Relaxed structures: ZrTaC2

A uniaxial stress strained ZrTaC2 along [0001]. Positive strain is tensile. Indices refer to the conventional cell of the ordered crystal (R-3m). On the cubic axes of the simpler crystal in which Zr and Ta aren't told apart, [0001] is of the type <111>. The atoms and the rest of the lattice relaxed, so that the only stress is the imposed one.

ZrTaC2 (R-3m), -2% uniaxial strain along [0001], relaxed in PBEsol (Quantum ESPRESSO):
{"group": "R-3m", "cell": {"a": 3.225, "c": 15.481}, "sites": [["C", "6c", 0, 0, 0.2455], ["Ta", "3b", 0, 0, 0.5], ["Zr", "3a", 0, 0, 0]]}

ZrTaC2 (R-3m), -1% uniaxial strain along [0001], relaxed in PBEsol (Quantum ESPRESSO):
{"group": "R-3m", "cell": {"a": 3.216, "c": 15.639}, "sites": [["C", "6c", 0, 0, 0.2455], ["Ta", "3b", 0, 0, 0.5], ["Zr", "3a", 0, 0, 0]]}

ZrTaC2 (R-3m), +1% uniaxial strain along [0001], relaxed in PBEsol (Quantum ESPRESSO):
{"group": "R-3m", "cell": {"a": 3.2, "c": 15.955}, "sites": [["C", "6c", 0, 0, 0.2454], ["Ta", "3b", 0, 0, 0.5], ["Zr", "3a", 0, 0, 0]]}

ZrTaC2 (R-3m), +2% uniaxial strain along [0001], relaxed in PBEsol (Quantum ESPRESSO):
{"group": "R-3m", "cell": {"a": 3.193, "c": 16.113}, "sites": [["C", "6c", 0, 0, 0.2453], ["Ta", "3b", 0, 0, 0.5], ["Zr", "3a", 0, 0, 0]]}

ZrTaC2 (R-3m), +2% uniaxial strain along [0001], other dimensions held, relaxed in PBEsol (Quantum ESPRESSO):
{"group": "R-3m", "cell": {"a": 3.209, "c": 16.113}, "sites": [["C", "6c", 0, 0, 0.2453], ["Ta", "3b", 0, 0, 0.5], ["Zr", "3a", 0, 0, 0]]}
